Relaxed structures: CaAs

Films of CaAs with (10-10) faces were cut to different thicknesses. Each has the bulk's composition, and bare surfaces. The in-plane lattice was held at the bulk's, and all atoms relaxed.

The (10-10) surface of CaAs (P-62m), 4.5 Å film, relaxed in r2SCAN (VASP):
8
Lattice="7.8707 0 0 0 5.9254 0 0 0 15.466" pbc="T T F"
Ca 1.442 0 6.549
As 3.959 1.262 6.74
As 3.959 4.663 6.74
Ca 6.255 2.963 6.974
Ca 2.32 2.963 8.492
As 0.024 1.262 8.726
As 0.024 4.663 8.726
Ca 5.378 0 8.917

The (10-10) surface of CaAs (P-62m), 4.5 Å film, relaxed in PBEsol (GPAW):
8
Lattice="7.8095 0 0 0 5.8344 0 0 0 15.466" pbc="T T F"
Ca 1.422 0 6.579
As 3.92 1.273 6.724
As 3.92 4.562 6.724
Ca 6.233 2.917 6.938
Ca 2.328 2.917 8.528
As 0.015 1.273 8.742
As 0.015 4.562 8.742
Ca 5.326 0 8.887

The (10-10) surface of CaAs (P-62m), 11.3 Å film, relaxed in r2SCAN (VASP):
20
Lattice="7.8707 0 0 0 5.9254 0 0 0 22.2257" pbc="T T F"
As 3.958 1.242 6.582
As 3.958 4.683 6.582
Ca 1.442 0 6.791
Ca 6.202 2.963 6.893
Ca 2.623 2.963 8.716
As 7.868 1.483 8.818
As 7.868 4.443 8.818
Ca 5.24 0 8.993
Ca 1.379 0 11.113
As 3.924 1.704 11.113
Ca 6.654 2.963 11.113
As 3.924 4.221 11.113
Ca 5.24 0 13.232
As 7.868 1.483 13.408
As 7.868 4.443 13.408
Ca 2.623 2.963 13.51
Ca 6.202 2.963 15.333
Ca 1.442 0 15.435
As 3.958 1.242 15.644
As 3.958 4.683 15.644

The (10-10) surface of CaAs (P-62m), 11.3 Å film, relaxed in PBEsol (GPAW):
20
Lattice="7.8095 0 0 0 5.8344 0 0 0 22.2257" pbc="T T F"
As 3.922 1.25 6.595
As 3.922 4.584 6.595
Ca 1.431 0 6.817
Ca 6.179 2.917 6.908
Ca 2.607 2.917 8.744
As 7.806 1.459 8.838
As 7.806 4.376 8.838
Ca 5.192 0 8.991
Ca 1.359 0 11.113
As 3.891 1.653 11.113
Ca 6.589 2.917 11.113
As 3.891 4.182 11.113
Ca 5.192 0 13.234
As 7.806 1.459 13.388
As 7.806 4.376 13.388
Ca 2.607 2.917 13.482
Ca 6.179 2.917 15.318
Ca 1.431 0 15.409
As 3.922 1.25 15.63
As 3.922 4.584 15.63

The (10-10) surface of CaAs (P-62m), 18.0 Å film, relaxed in r2SCAN (VASP):
32
Lattice="7.8707 0 0 0 5.9254 0 0 0 28.9853" pbc="T T F"
As 3.959 1.24 6.569
As 3.959 4.686 6.569
Ca 1.438 0 6.766
Ca 6.202 2.963 6.837
Ca 2.643 2.963 8.696
As 7.866 1.513 8.772
As 7.866 4.413 8.772
Ca 5.257 0 8.985
Ca 1.411 0 10.995
As 3.928 1.707 11.113
Ca 6.671 2.963 11.121
As 3.928 4.219 11.113
Ca 5.167 0 13.255
As 0 1.272 13.331
As 0 4.653 13.331
Ca 2.545 2.963 13.483
Ca 6.48 2.963 15.502
Ca 1.232 0 15.73
As 3.935 1.272 15.654
As 3.935 4.653 15.654
As 7.863 1.707 17.872
Ca 2.736 2.963 17.864
As 7.863 4.219 17.872
Ca 5.346 0 17.991
Ca 1.321 0 20
As 3.931 1.513 20.213
As 3.931 4.413 20.213
Ca 6.578 2.963 20.289
Ca 2.266 2.963 22.148
Ca 5.374 0 22.22
As 0.024 1.24 22.416
As 0.024 4.686 22.416

The (10-10) surface of CaAs (P-62m), 18.0 Å film, relaxed in PBEsol (GPAW):
32
Lattice="7.8095 0 0 0 5.8344 0 0 0 28.9853" pbc="T T F"
As 3.925 1.247 6.614
As 3.925 4.587 6.614
Ca 1.429 0 6.815
Ca 6.181 2.917 6.887
As 7.805 1.478 8.82
Ca 2.619 2.917 8.756
As 7.805 4.357 8.82
Ca 5.207 0 9.015
Ca 1.389 0 11.039
As 3.896 1.657 11.139
Ca 6.608 2.917 11.142
As 3.896 4.177 11.139
Ca 5.138 0 13.282
As 0 1.286 13.341
As 0 4.549 13.341
Ca 2.53 2.917 13.488
Ca 6.435 2.917 15.497
As 3.905 1.286 15.644
As 3.905 4.549 15.644
Ca 1.233 0 15.703
As 7.801 1.657 17.846
Ca 2.704 2.917 17.843
As 7.801 4.177 17.846
Ca 5.293 0 17.947
Ca 1.302 0 19.97
As 3.9 1.478 20.166
Ca 6.524 2.917 20.229
As 3.9 4.357 20.166
Ca 2.276 2.917 22.099
Ca 5.333 0 22.171
As 0.02 1.247 22.371
As 0.02 4.587 22.371
